Monoclinic TiTa3O8 from first principles

TiTa3O8 was modelled from TiRu3O8 (P2/m; itself made from RuO2 by substitution) by replacing Ru by Ta.

The geometry is from PBEsol (420 eV cutoff) under symmetry constraints. Single-point runs followed with the hybrid HSE06 and r2SCAN. Values from the machine-learned potential MACE-MPA-0 follow a separate relaxation.

Computing times, on virtual CPUs of a shared Intel Xeon (Granite Rapids) server
Method | k-points | One run
PBEsol | 7×10×4 | 2.5 min on 6 CPUs
r2SCAN | 7×10×4 | 3.9 min on 4 CPUs
HSE06 | 4×6×2 | 14 min on 8 CPUs
MACE-MPA-0 | n/a | under 1 s on 1 CPU
One run is the wall time to compute the 12-atom cell from scratch, at fixed geometry with those k-points, plus any analysis of its bands, orbitals and charges, which differs between methods.

The density of states is a broadened average over interpolated bands, and can be 20% or more from the value at the Fermi level itself. The spins were started parallel, and another order may lie lower.

The crystal is monoclinic (P2/m). Its primitive cell in extended XYZ format, in Å:
12
Lattice="4.8329 0 -0.0239 0 2.919 0 -0.0495 0 9.6709" pbc="T T T"
O 3.789 1.459 8.255
O 0.994 1.459 1.392
O 3.369 0 0.957
O 1.414 0 8.69
O 3.799 1.459 3.394
O 0.984 1.459 6.253
O 3.419 0 5.83
O 1.364 0 3.817
Ti 2.416 1.459 -0.012
Ta 0.002 0 7.34
Ta 2.392 1.459 4.823
Ta 4.781 0 2.307

Property | Method and value
Formation energy (eV/atom) | PBEsol gives −2.787, MACE-MPA-0 gives −2.892
Spin moment per atom (μB) | PBEsol gives 0.06, HSE06 gives 0.12, r2SCAN gives 0.08
Volume per atom (Å³) | PBEsol gives 11.37, MACE-MPA-0 gives 11.72
Bulk modulus (GPa) | MACE-MPA-0 gives 216
Density of states within 0.4 eV of E_F (states/eV per atom) | PBEsol gives 0.45, r2SCAN gives 0.38

It has no band gap in PBEsol, and the states at the Fermi level are mainly Ta d and Ti d.

At 0 K, MACE-MPA-0 finds it unstable, with imaginary vibration in a supercell of 48 atoms (down to 81i cm⁻¹).